Relaxed structures: Sc2ZnS4

One point defect at a time was put into Sc2ZnS4: S vacancy; Sc vacancy; Sc interstitial. The perfect cell has 28 atoms. Its lattice was held, and the atoms relaxed.

Sc2ZnS4 (Fd-3m), relaxed in PBE (VASP):
{"group": "Fd-3m", "origin": 2, "cell": {"a": 10.545}, "sites": [["S", "32e", 0.005, 0.005, 0.745], ["Sc", "16d", 0, 0, 0.5], ["Zn", "8a", 0.125, 0.125, 0.125]]}

A neutral S vacancy in Sc2ZnS4 (Fd-3m), 28-atom cell, relaxed in PBE (VASP):
27
Lattice="-5.2725 0 5.2725 -5.2725 0 -5.2725 0 -10.5451 0" pbc="T T T"
S -4.092 -6.473 -3.934
S -3.933 -1.361 -3.865
Zn -2.705 -7.858 -2.568
S -6.691 -6.608 -1.359
S -3.916 -3.879 -1.356
Sc -6.64 -9.267 -1.258
S -1.408 -1.361 -1.34
S -6.562 -1.252 -1.259
S -4.055 -9.226 -1.217
S -1.339 -6.473 -1.181
Sc -4.023 -1.264 -1.25
Zn -5.253 -5.293 -0.02
S -6.596 -9.233 1.323
Sc -9.157 -3.908 1.316
Sc -6.561 -1.274 1.288
S -4.014 -1.252 1.289
Sc -4.014 -9.267 1.367
S -1.403 -9.211 1.403
Sc -1.368 -6.746 1.368
S -3.914 -6.608 1.418
S -6.638 -3.896 1.365
Zn -1.796 -3.092 1.796
Sc -6.588 -3.908 3.885
S -3.951 -9.116 3.951
Sc -4.017 -6.511 4.017
S -4.112 -3.992 4.112
Zn -5.258 -0.024 5.258

A neutral Sc vacancy in Sc2ZnS4 (Fd-3m), 28-atom cell, spin-polarized, relaxed in PBE (VASP):
{"group": "P2/m", "cell": {"a": 7.457, "b": 7.457, "c": 10.545, "beta": 90.0}, "sites": [["S", "2m", 0.0127, 0, 0.7468], ["S", "2m", 0.4941, 0, 0.7371], ["S", "2n", 0.0182, 0.5, 0.7574], ["S", "2n", 0.4951, 0.5, 0.7539], ["S", "4o", 0.2268, 0.2525, 0.5063], ["S", "4o", 0.251, 0.2598, 0.9961], ["Sc", "1b", 0, 0.5, 0], ["Sc", "1c", 0, 0, 0.5], ["Sc", "1e", 0.5, 0.5, 0], ["Sc", "4o", 0.2595, 0.2437, 0.7494], ["Zn", "2m", 0.2582, 0, 0.1286], ["Zn", "2n", 0.2404, 0.5, 0.371]]}

A neutral Sc interstitial in Sc2ZnS4 (Fd-3m), 28-atom cell, spin-polarized, relaxed in PBE (VASP):
29
Lattice="-5.2725 0 5.2725 -5.2725 0 -5.2725 0 -10.5451 0" pbc="T T T"
S -6.531 -3.982 -4.012
S -6.601 -9.181 -3.941
Zn -7.85 -2.647 -2.589
S -6.654 -6.637 -1.394
S -3.884 -3.901 -1.365
S -9.201 -9.182 -1.341
Sc -6.579 -9.213 -1.318
S -3.955 -9.247 -1.295
S -9.272 -3.983 -1.272
Sc -3.926 -1.327 -1.215
S -6.502 -1.245 -1.242
Zn -5.306 -5.235 -0.046
Zn -10.317 -0.193 0.22
S -9.399 -6.473 1.133
S -6.555 -9.247 1.305
Sc -3.942 -9.214 1.319
S -3.953 -6.644 1.306
Sc -1.409 -6.556 1.303
Sc -9.214 -3.942 1.318
Sc -6.474 -1.327 1.333
S -3.93 -1.239 1.329
S -6.624 -3.9 1.376
S -9.029 -1.41 1.503
Zn -8.117 -7.694 2.419
S -6.585 -6.567 3.947
Sc -3.957 -6.557 3.851
Sc -6.577 -9.214 3.954
Sc -6.577 -3.942 3.954
S -6.571 -1.317 3.961
